Rb2K2Co3O5 (P-1)

The starting structure is that of Cs2K2Cd3O5 (P-1), with Cd replaced by Co, and Cs replaced by Rb.

VASP relaxed the atoms and the lattice in PBE+U, with PBE PAW potentials (O, K_sv, Co, Rb_sv), a 520 eV cutoff, Gaussian smearing of 0.05 eV, U = 3.32 eV on Co d and 4×3×3 k-points along the computed cell's own vectors. r2SCAN was run once at that geometry, with no U, from the same starting spins. The spins are collinear and spin–orbit coupling is left out, so no moment has an orbital part. An atom's moment is the part within a sphere round it, so the atoms' moments needn't add up to the cell's. In a test, such moments on V to Ni lay typically 0.2 to 0.4 μB from measured ordered moments. In a test, a search of spin orders like the one below ended with antiparallel spins for three in four known antiferromagnets, and with parallel ones for seven in eight ferromagnets.

Computing times, on virtual CPUs of a shared Intel Xeon server
Method | k-points | Work | Runs | Total CPU time
PBE+U (VASP) | 4×3×3 | 1 cell of 24 atoms, relaxed | 7 | 7.7 h
r2SCAN (VASP) | 4×3×3 | 1 cell of 24 atoms, fixed geometry | 1 | 2.1 h
A total includes any relaxation, mostly from another method's geometry, and further runs for band edges, spin states, other properties or references, whose cells and meshes can differ.

The PBE+U formation energy is against the pure elements, each relaxed by the same method but with no U on Co. It includes the fitted corrections of Wang et al. (2021) that the Materials Project uses: −0.687 eV for each O and −1.638 eV for each Co. In a test on known compounds, such values lay typically 0.05 eV per atom from measured enthalpies, and over 0.18 in one case of ten. It doesn't show whether the crystal is stable against other compounds.

The crystal is triclinic (P-1). Its 24-atom cell in extended XYZ format, in Å:
24
Lattice="6.1645 0.0535 -0.0168 2.8114 8.4689 -0.2568 2.4508 2.8808 7.9023" pbc="T T T"
O 9.382 9.145 7.546
O 4.345 3.69 2.099
O 2.045 2.258 0.083
O 3.142 1.158 3.072
O 8.285 10.245 4.557
O 3.067 3.966 5.188
O 7.082 7.713 5.53
O 8.36 7.437 2.44
O 5.163 1.103 0.244
O 6.264 10.3 7.385
K 4.713 9.876 5.24
K 5.504 7.662 7.646
K 5.923 3.741 -0.018
K 6.714 1.527 2.389
Co 7.348 8.533 3.739
Co 3.314 3.754 7.151
Co 3.611 1.936 1.256
Co 8.113 7.649 0.477
Co 4.079 2.87 3.889
Co 7.816 9.467 6.373
Rb 3.546 6.648 4.909
Rb 6.268 4.384 5.847
Rb 5.159 7.019 1.782
Rb 7.88 4.755 2.72

Spin moments in μB, in the same order of atoms:
PBE+U: 0.01 −0.11 −0.01 −0.04 0.04 0.00 0.11 0.00 −0.06 0.06 0.00 0.00 0.00 0.00 2.60 2.60 −2.61 −2.60 −2.60 2.61 0.00 0.00 0.00 0.00
r2SCAN: 0.01 −0.15 −0.01 −0.05 0.05 0.00 0.15 0.00 −0.09 0.09 0.00 0.00 0.00 0.00 2.52 2.51 −2.52 −2.51 −2.52 2.52 0.00 0.00 0.00 0.00

Net spin moment of the 24-atom cell: PBE+U gives 0.00 μB, r2SCAN gives 0.00 μB
Formation energy: PBE+U gives −1.353 eV/atom
Volume: PBE+U gives 17.34 Å³ per atom

In PBE+U the state given has antiparallel spins that cancel, and a gap at the computed k-points. Its spins started with sizes of 4 μB on Co. The crystal was first relaxed from a start with parallel spins, and two other patterns of signs were then tried at that geometry. The lower lay 40 meV per atom of Co below the first state, so it was relaxed in its turn and is the one given. The first had parallel spins, with a net moment of 18.00 μB for this cell. An order that wasn't tried may lie lower. The relaxation kept the symmetry of the atoms and their starting spins. Any distortions of under 0.02 Å were then averaged out.